Trigonal AgPbSe2 from first principles

AgPbSe2 was built from AgSnSe2 (R-3m) by replacing Sn by Pb.

How was it computed?
The geometry is from PBE (VASP, 500 eV cutoff) under symmetry constraints. Values from the machine-learned potential SevenNet-0 follow a separate relaxation.

Computing times, on virtual CPUs of a shared server
Method | k-points | One run
PBE (VASP) | 11×11×11 | 2.4 min on 1 CPU
r2SCAN+rVV10 (VASP) | 11×11×11 | 7.7 min on 2 CPUs
SevenNet-0 | n/a | under 1 s on 1 CPU
One run is the wall time to compute the 4-atom cell from scratch, at fixed geometry with those k-points, plus any analysis of its bands, orbitals and charges, which differs between methods.

The density of states is a broadened average over interpolated bands, and can be 20% or more from the value at the Fermi level itself. The Fermi velocity is from interpolated bands, which at times puts it 10 to 20% too low.

Where are the atoms?
The crystal is trigonal (R-3m). Its primitive cell in extended XYZ format, in Å:
4
Lattice="2.0824 3.6068 0 2.0824 -3.6068 0 -2.0824 -1.2023 -6.5991" pbc="T T T"
Se 0 0 -5.121
Se 2.082 -1.202 -1.478
Ag 0 0 0
Pb 0 -2.405 -3.3

What does the calculation predict?
Formation energy (eV/atom): PBE gives −0.259, SevenNet-0 gives −0.257
Volume per atom (Å³): PBE gives 24.78, SevenNet-0 gives 25.13
Bulk modulus (GPa): SevenNet-0 gives 48
Density of states at E_F (states/eV per atom): PBE gives 0.53
Mean Fermi velocity (10⁵ m/s): PBE gives 5.9

It has no band gap in PBE, and the states at the Fermi level are mainly Se p and Ag d.

What is known of its stability?
At 0 K, SevenNet-0 finds no imaginary vibration in a supercell of 16 atoms.